Relaxed structures: ZnGe2SiTe2

Sheets with different numbers of (0001) layers were taken from layered ZnGe2SiTe2, stacked as in the bulk. Indices refer to the conventional cell of the ordered crystal (R3m). Each sheet stands free in vacuum, and its atoms and in-plane lattice relaxed.

A sheet of ZnGe2SiTe2 (R3m), 1 layer, relaxed in PBE+D3(BJ) (VASP):
6
Lattice="4.1101 0 0 -2.055 3.5594 0 0 0 21.1134" pbc="T T F"
Te 0 0 6.599
Si 2.055 1.186 7.833
Ge 2.055 1.186 10.223
Ge 0 2.373 10.996
Zn 0 2.373 13.49
Te 0 0 14.521

A sheet of ZnGe2SiTe2 (R3m), 2 layers, relaxed in PBE+D3(BJ) (VASP):
12
Lattice="4.0898 0 0 -2.0449 3.5418 0 0 0 32.1077" pbc="T T F"
Te 0 0 6.625
Si 2.045 1.181 7.844
Ge 2.045 1.181 10.235
Ge 0 2.361 11.026
Zn 0 2.361 13.492
Te 0 0 14.558
Te 0 2.361 17.495
Si 0 0 18.81
Ge 0 0 21.201
Ge 2.045 1.181 21.986
Zn 2.045 1.181 24.474
Te 0 2.361 25.546
